Crystal record: LiCuVO4 (Imma)

The starting structure is Materials Project mp-505131.

Method
VASP relaxed the atoms and the lattice in PBE+U, with PBE PAW potentials (Li_sv, O, V_pv, Cu), a 520 eV cutoff, Gaussian smearing of 0.05 eV, U = 3.25 eV on V d and 5×5×5 k-points along the computed cell's own vectors. r2SCAN was run once at that geometry, with no U, from the same starting spins. The spins are collinear and spin–orbit coupling is left out, so no moment has an orbital part. An atom's moment is the part within a sphere round it, so the atoms' moments needn't add up to the cell's. In a test, a search of spin orders like the one below ended with antiparallel spins for three in four known antiferromagnets, and with parallel ones for seven in eight ferromagnets.

Computing times, on virtual CPUs of a shared Intel Xeon server
Method | k-points | Work | Runs | Total CPU time
PBE+U (VASP) | 5×5×5 | 1 cell of 14 atoms, relaxed | 6 | 4.1 h
r2SCAN (VASP) | 5×5×5 | 1 cell of 14 atoms, fixed geometry | 1 | 26 min
A total includes any relaxation, mostly from another method's geometry, and further runs for band edges, spin states, other properties or references, whose cells and meshes can differ.

The PBE+U formation energy is against the pure elements, each relaxed by the same method but with no U on V. It includes the fitted corrections of Wang et al. (2021) that the Materials Project uses: −0.687 eV for each O and −1.700 eV for each V. In a test on known compounds, such values lay typically 0.05 eV per atom from measured enthalpies, and over 0.18 in one case of ten. It doesn't show whether the crystal is stable against other compounds.

Structure
The crystal is orthorhombic, Imma (No. 74), with a = 5.711 Å, b = 5.801 Å, c = 9.085 Å. These and the sites are of the conventional cell, and the computed one has 14 atoms.

Element | Site | Position | Spin moment in PBE+U (μB) | Spin moment in r2SCAN (μB)
Li | 4d | 1/4, 1/4, 3/4 | 0.00 | 0.00
O | 8i | 0.2354, 1/4, 0.0017 | 0.14 | 0.13
O | 8h | 0, 0.0111, 0.2755 | 0.02 | 0.02
V | 4e | 0, 1/4, 0.3838 | 0.04 | 0.01
Cu | 4a | 0, 0, 0 | 0.58 | 0.65

Results
Property | Method and value
Net spin moment of the 14-atom cell | PBE+U gives 2.00 μB, r2SCAN gives 2.00 μB
Formation energy | PBE+U gives −1.964 eV/atom
Volume | PBE+U gives 10.75 Å³ per atom

In PBE+U the state given has parallel spins, and a gap at the computed k-points. Its spins started with sizes of 3 μB on V and 1 μB on Cu. The crystal was first relaxed from a start with parallel spins, and two other patterns of signs were then tried at that geometry. The first state is the one given. The nearest other had antiparallel spins that cancel, and lay within 1 meV per atom of Cu of it, above or below. So small a difference leaves the true order open. The relaxation kept the symmetry of the atoms and their starting spins. Any distortions of under 0.02 Å were then averaged out.

Experiment
The measured lattice constant a is 5.652 Å (Crystallography Open Database entry 1007051, 1966; one of 2 reports), while PBE+U gives 5.711 Å. The measured lattice constant b is 5.809 Å (Crystallography Open Database entry 1000251, 1989; one of 2 reports), while PBE+U gives 5.801 Å. The measured lattice constant c is 8.75 Å (Crystallography Open Database entry 1007051, 1966; one of 2 reports), while PBE+U gives 9.085 Å. The measured ordered moment of Cu is 0.31 μB (quoted by Buttgen et al., 2012; the middle of 4 reports; it includes the orbital moment). The measured magnetic order is antiferromagnetic (quoted by Gotovko et al., 2021; one of 2 reports). The measured saturation moment per atom along c is 0.1643 μB at 1 K (Svistov et al., 2010; it includes the orbital moment).